Relaxed structures: Au4AgCu2Sn5

One point defect at a time was put into Au4AgCu2Sn5: Sn vacancy (site 4 of 5); Au vacancy (site 2 of 4); Au vacancy (site 4 of 4). The perfect cell has 36 atoms. Its lattice was held, and the atoms relaxed.

Au4AgCu2Sn5 (P3m1), relaxed in r2SCAN:
{"group": "P3m1", "cell": {"a": 4.25, "c": 16.133}, "sites": [["Ag", "1c", "2/3", "1/3", 0.5932], ["Au", "1a", 0, 0, 0.1778], ["Au", "1a", 0, 0, 0.5029], ["Au", "1a", 0, 0, 0.8207], ["Au", "1a", 0, 0, 0.9984], ["Cu", "1a", 0, 0, 0.3399], ["Cu", "1a", 0, 0, 0.6611], ["Sn", "1b", "1/3", "2/3", 0.0862], ["Sn", "1b", "1/3", "2/3", 0.4207], ["Sn", "1b", "1/3", "2/3", 0.7229], ["Sn", "1c", "2/3", "1/3", 0.2684], ["Sn", "1c", "2/3", "1/3", 0.9079]]}

Au4AgCu2Sn5 (P3m1), relaxed in PBEsol:
{"group": "P3m1", "cell": {"a": 4.224, "c": 16.001}, "sites": [["Ag", "1c", "2/3", "1/3", 0.4072], ["Au", "1a", 0, 0, 0.0016], ["Au", "1a", 0, 0, 0.1791], ["Au", "1a", 0, 0, 0.4969], ["Au", "1a", 0, 0, 0.8224], ["Cu", "1a", 0, 0, 0.339], ["Cu", "1a", 0, 0, 0.6599], ["Sn", "1b", "1/3", "2/3", 0.2782], ["Sn", "1b", "1/3", "2/3", 0.5779], ["Sn", "1b", "1/3", "2/3", 0.9135], ["Sn", "1c", "2/3", "1/3", 0.0923], ["Sn", "1c", "2/3", "1/3", 0.7318]]}

A neutral Sn vacancy (site 4 of 5) in Au4AgCu2Sn5 (P3m1), 36-atom cell, relaxed in r2SCAN:
{"group": "P31m", "cell": {"a": 7.361, "c": 16.133}, "sites": [["Ag", "3c", 0, 0.6658, 0.5932], ["Au", "3c", 0, 0.3261, 0.0012], ["Au", "3c", 0, 0.3331, 0.5026], ["Au", "3c", 0, 0.3338, 0.1755], ["Au", "3c", 0, 0.3432, 0.8223], ["Cu", "3c", 0, 0.3293, 0.6614], ["Cu", "3c", 0, 0.3393, 0.3385], ["Sn", "1a", 0, 0, 0.4189], ["Sn", "1a", 0, 0, 0.7303], ["Sn", "2b", "1/3", "2/3", 0.0857], ["Sn", "2b", "1/3", "2/3", 0.4176], ["Sn", "2b", "1/3", "2/3", 0.723], ["Sn", "3c", 0, 0.6742, 0.2647], ["Sn", "3c", 0, 0.6744, 0.9109]]}

A neutral Sn vacancy (site 4 of 5) in Au4AgCu2Sn5 (P3m1), 36-atom cell, relaxed in PBEsol:
{"group": "P31m", "cell": {"a": 7.317, "c": 16.001}, "sites": [["Ag", "3c", 0, 0.3344, 0.4071], ["Au", "3c", 0, 0.6574, 0.1774], ["Au", "3c", 0, 0.667, 0.4973], ["Au", "3c", 0, 0.6677, 0.8248], ["Au", "3c", 0, 0.6747, 0.9988], ["Cu", "3c", 0, 0.6611, 0.6614], ["Cu", "3c", 0, 0.6707, 0.3387], ["Sn", "1a", 0, 0, 0.2711], ["Sn", "1a", 0, 0, 0.5802], ["Sn", "2b", "1/3", "2/3", 0.2778], ["Sn", "2b", "1/3", "2/3", 0.581], ["Sn", "2b", "1/3", "2/3", 0.9142], ["Sn", "3c", 0, 0.3269, 0.0889], ["Sn", "3c", 0, 0.3271, 0.7358]]}

A neutral Au vacancy (site 2 of 4) in Au4AgCu2Sn5 (P3m1), 36-atom cell, relaxed in r2SCAN:
{"group": "P31m", "cell": {"a": 7.361, "c": 16.133}, "sites": [["Ag", "3c", 0, 0.3331, 0.5939], ["Au", "1a", 0, 0, 0.1723], ["Au", "1a", 0, 0, 0.5025], ["Au", "1a", 0, 0, 0.8259], ["Au", "2b", "1/3", "2/3", 0.1753], ["Au", "2b", "1/3", "2/3", 0.5035], ["Au", "2b", "1/3", "2/3", 0.8231], ["Au", "2b", "1/3", "2/3", 0.9987], ["Cu", "1a", 0, 0, 0.3385], ["Cu", "1a", 0, 0, 0.662], ["Cu", "2b", "1/3", "2/3", 0.3388], ["Cu", "2b", "1/3", "2/3", 0.6627], ["Sn", "3c", 0, 0.3204, 0.9121], ["Sn", "3c", 0, 0.3329, 0.2655], ["Sn", "3c", 0, 0.6665, 0.4201], ["Sn", "3c", 0, 0.6673, 0.7261], ["Sn", "3c", 0, 0.6828, 0.081]]}

A neutral Au vacancy (site 2 of 4) in Au4AgCu2Sn5 (P3m1), 36-atom cell, relaxed in PBEsol:
{"group": "P31m", "cell": {"a": 7.317, "c": 16.001}, "sites": [["Ag", "3c", 0, 0.6667, 0.4064], ["Au", "1a", 0, 0, 0.1752], ["Au", "1a", 0, 0, 0.4973], ["Au", "1a", 0, 0, 0.8264], ["Au", "2b", "1/3", "2/3", 0.0013], ["Au", "2b", "1/3", "2/3", 0.1765], ["Au", "2b", "1/3", "2/3", 0.4963], ["Au", "2b", "1/3", "2/3", 0.8252], ["Cu", "1a", 0, 0, 0.3385], ["Cu", "1a", 0, 0, 0.6608], ["Cu", "2b", "1/3", "2/3", 0.3374], ["Cu", "2b", "1/3", "2/3", 0.6612], ["Sn", "3c", 0, 0.3153, 0.9194], ["Sn", "3c", 0, 0.3331, 0.2752], ["Sn", "3c", 0, 0.3336, 0.5786], ["Sn", "3c", 0, 0.6664, 0.7348], ["Sn", "3c", 0, 0.6814, 0.0873]]}

A neutral Au vacancy (site 4 of 4) in Au4AgCu2Sn5 (P3m1), 36-atom cell, relaxed in r2SCAN:
{"group": "P31m", "cell": {"a": 7.361, "c": 16.133}, "sites": [["Ag", "3c", 0, 0.3328, 0.5928], ["Au", "1a", 0, 0, 0.0041], ["Au", "1a", 0, 0, 0.5015], ["Au", "1a", 0, 0, 0.8223], ["Au", "2b", "1/3", "2/3", 0.1777], ["Au", "2b", "1/3", "2/3", 0.5023], ["Au", "2b", "1/3", "2/3", 0.8215], ["Au", "2b", "1/3", "2/3", 0.9998], ["Cu", "1a", 0, 0, 0.3345], ["Cu", "1a", 0, 0, 0.6613], ["Cu", "2b", "1/3", "2/3", 0.3392], ["Cu", "2b", "1/3", "2/3", 0.661], ["Sn", "3c", 0, 0.3217, 0.264], ["Sn", "3c", 0, 0.3322, 0.9107], ["Sn", "3c", 0, 0.6656, 0.4176], ["Sn", "3c", 0, 0.6674, 0.7233], ["Sn", "3c", 0, 0.6778, 0.0902]]}

A neutral Au vacancy (site 4 of 4) in Au4AgCu2Sn5 (P3m1), 36-atom cell, relaxed in PBEsol:
{"group": "P31m", "cell": {"a": 7.317, "c": 16.001}, "sites": [["Ag", "3c", 0, 0.6669, 0.4076], ["Au", "1a", 0, 0, 0.1779], ["Au", "1a", 0, 0, 0.498], ["Au", "1a", 0, 0, 0.9974], ["Au", "2b", "1/3", "2/3", 0.1781], ["Au", "2b", "1/3", "2/3", 0.4978], ["Au", "2b", "1/3", "2/3", 0.8225], ["Au", "2b", "1/3", "2/3", 0.9996], ["Cu", "1a", 0, 0, 0.3388], ["Cu", "1a", 0, 0, 0.6644], ["Cu", "2b", "1/3", "2/3", 0.3392], ["Cu", "2b", "1/3", "2/3", 0.661], ["Sn", "3c", 0, 0.3191, 0.9084], ["Sn", "3c", 0, 0.3329, 0.2777], ["Sn", "3c", 0, 0.334, 0.5811], ["Sn", "3c", 0, 0.6671, 0.0894], ["Sn", "3c", 0, 0.6811, 0.7375]]}
